Crystal record: CdGaAlSeS2Te (P1)

CdGaAlSeS2Te was modelled from MgGaAlSe3Te (P1) by replacing 66.7% of the Se by S in an ordered pattern, then replacing Mg by Cd.

Structure relaxed by r2SCAN in our DFT code. Relaxed separately: the hybrid HSE06 (VASP) and PBEsol (our DFT code).

Computing times, on virtual CPUs of a shared AMD EPYC server
Method | k-points | One run
r2SCAN (our DFT code) | 5×5×5 | 2.9 min on 1 CPU
PBEsol (our DFT code) | 5×5×5 | 96 s on 1 CPU
r2SCAN+SOC (our DFT code) | 5×5×5 | 2.7 min on 2 CPUs
HISS (our DFT code) | 3×3×3 | 2 min on 1 CPU
HSE06 (VASP) | 3×3×3 | not given
One run is the wall time to compute the 7-atom cell from scratch, at fixed geometry with those k-points, plus any analysis of its bands, orbitals and charges, which differs between methods. Semilocal runs correct the energies, forces and stresses of HISS (our DFT code) and HSE06 (VASP) for a coarse k-mesh, and a single run's time leaves them out.

Spin-orbit coupling is left out of the properties listed below, though the crystal holds Te. The formation energy's elemental references include the S8 molecule. The HSE06 k-mesh is coarse, which can put its gap about 0.05 eV off.

Triclinic, P1 (No. 1), with a = 5.737 Å, b = 5.967 Å, c = 6.604 Å, α = 114.2°, β = 113.9°, γ = 92.5°
Cd (0.003, 0.991, 0.992)
Al (0.786, 0.266, 0.530)
Ga (0.518, 0.486, 0.000)
S (0.143, 0.156, 0.743), (0.633, 0.576, 0.740)
Se (0.891, 0.395, 0.272)
Te (0.408, 0.857, 0.301)

Al has 2 S at 2.27, 1 Se at 2.39 and 1 Te at 2.61 Å; Cd has 2 S at 2.58 to 2.59, 1 Se at 2.67 and 1 Te at 2.81 Å; Ga has 2 S at 2.30 to 2.31, 1 Se at 2.43 and 1 Te at 2.60 Å.

Property | Method and value
Band gap (eV) | r2SCAN gives 2.09, HSE06 gives 2.55, PBEsol gives 1.57
Formation energy (eV/atom) | r2SCAN gives −0.841, HSE06 gives −0.803, PBEsol gives −0.670
Volume per atom (Å³) | r2SCAN gives 26.08, HSE06 gives 26.16, PBEsol gives 25.23
Mean static permittivity | r2SCAN gives 9.3, PBEsol gives 10.3
Bulk modulus (GPa) | PBEsol gives 38
Harmonic-mean electron mass (m_e) | r2SCAN gives 0.219, HSE06 gives 0.213, PBEsol gives 0.190

In r2SCAN the gap is direct; the valence edge is mainly Te p, Se p and S p.

At 0 K, r2SCAN finds no imaginary vibration at the zone centre.